Relaxed structures: In2O3

Biaxial strain was applied to In2O3 in the (100) plane. Positive strain is tensile. The atoms and the rest of the lattice relaxed, so that the only stress is the imposed one.

In2O3 (C2/m), -2% biaxial strain in the (100) plane, relaxed in r2SCAN (VASP):
{"group": "C2/m", "cell": {"a": 12.374, "b": 3.247, "c": 6.739, "beta": 106.3}, "sites": [["In", "4i", 0.1309, 0, 0.8211], ["In", "4i", 0.1486, 0.5, 0.3211], ["O", "4i", 0.025, 0.5, 0.7974], ["O", "4i", 0.1608, 0, 0.5317], ["O", "4i", 0.207, 0, 0.1429]]}

In2O3 (C2/m), -2% biaxial strain in the (100) plane, relaxed in PBEsol (VASP):
{"group": "C2/m", "cell": {"a": 12.361, "b": 3.248, "c": 6.726, "beta": 106.31}, "sites": [["In", "4i", 0.1306, 0, 0.8215], ["In", "4i", 0.1489, 0.5, 0.321], ["O", "4i", 0.0248, 0.5, 0.7987], ["O", "4i", 0.1608, 0, 0.5317], ["O", "4i", 0.2078, 0, 0.1433]]}

In2O3 (C2/m), -1% biaxial strain in the (100) plane, relaxed in r2SCAN (VASP):
{"group": "C2/m", "cell": {"a": 12.251, "b": 3.28, "c": 6.807, "beta": 106.26}, "sites": [["In", "4i", 0.132, 0, 0.823], ["In", "4i", 0.1487, 0.5, 0.3243], ["O", "4i", 0.026, 0.5, 0.7975], ["O", "4i", 0.1603, 0, 0.5323], ["O", "4i", 0.2071, 0, 0.1438]]}

In2O3 (C2/m), -1% biaxial strain in the (100) plane, relaxed in PBEsol (VASP):
{"group": "C2/m", "cell": {"a": 12.235, "b": 3.281, "c": 6.795, "beta": 106.31}, "sites": [["In", "4i", 0.1318, 0, 0.8233], ["In", "4i", 0.149, 0.5, 0.324], ["O", "4i", 0.0258, 0.5, 0.7991], ["O", "4i", 0.1602, 0, 0.532], ["O", "4i", 0.208, 0, 0.1443]]}

In2O3 (C2/m), +1% biaxial strain in the (100) plane, relaxed in r2SCAN (VASP):
{"group": "C2/m", "cell": {"a": 12.032, "b": 3.346, "c": 6.945, "beta": 106.37}, "sites": [["In", "4i", 0.1342, 0, 0.8261], ["In", "4i", 0.1487, 0.5, 0.33], ["O", "4i", 0.0279, 0.5, 0.7972], ["O", "4i", 0.1596, 0, 0.5331], ["O", "4i", 0.2072, 0, 0.1449]]}

In2O3 (C2/m), +1% biaxial strain in the (100) plane, relaxed in PBEsol (VASP):
{"group": "C2/m", "cell": {"a": 12.01, "b": 3.347, "c": 6.932, "beta": 106.37}, "sites": [["In", "4i", 0.134, 0, 0.8265], ["In", "4i", 0.1489, 0.5, 0.3299], ["O", "4i", 0.0278, 0.5, 0.7989], ["O", "4i", 0.1594, 0, 0.5328], ["O", "4i", 0.208, 0, 0.1455]]}

In2O3 (C2/m), +2% biaxial strain in the (100) plane, relaxed in r2SCAN (VASP):
{"group": "C2/m", "cell": {"a": 11.936, "b": 3.379, "c": 7.014, "beta": 106.49}, "sites": [["In", "4i", 0.1353, 0, 0.8273], ["In", "4i", 0.1485, 0.5, 0.3326], ["O", "4i", 0.029, 0.5, 0.7967], ["O", "4i", 0.1594, 0, 0.5334], ["O", "4i", 0.2072, 0, 0.1451]]}

In2O3 (C2/m), +2% biaxial strain in the (100) plane, relaxed in PBEsol (VASP):
{"group": "C2/m", "cell": {"a": 11.909, "b": 3.38, "c": 7.001, "beta": 106.45}, "sites": [["In", "4i", 0.1352, 0, 0.828], ["In", "4i", 0.1487, 0.5, 0.3327], ["O", "4i", 0.0288, 0.5, 0.7984], ["O", "4i", 0.1591, 0, 0.5332], ["O", "4i", 0.208, 0, 0.1458]]}

In2O3 (C2/m), +2% biaxial strain in the (100) plane, other dimensions held, relaxed in r2SCAN (VASP):
{"group": "C2/m", "cell": {"a": 12.156, "b": 3.379, "c": 7.014, "beta": 106.59}, "sites": [["In", "4i", 0.1341, 0, 0.8252], ["In", "4i", 0.1486, 0.5, 0.3308], ["O", "4i", 0.0282, 0.5, 0.7921], ["O", "4i", 0.1614, 0, 0.5343], ["O", "4i", 0.2055, 0, 0.1432]]}

In2O3 (C2/m), +2% biaxial strain in the (100) plane, other dimensions held, relaxed in PBEsol (VASP):
{"group": "C2/m", "cell": {"a": 12.139, "b": 3.38, "c": 7.001, "beta": 106.63}, "sites": [["In", "4i", 0.134, 0, 0.8255], ["In", "4i", 0.1488, 0.5, 0.3306], ["O", "4i", 0.0281, 0.5, 0.7936], ["O", "4i", 0.1612, 0, 0.534], ["O", "4i", 0.2062, 0, 0.1437]]}
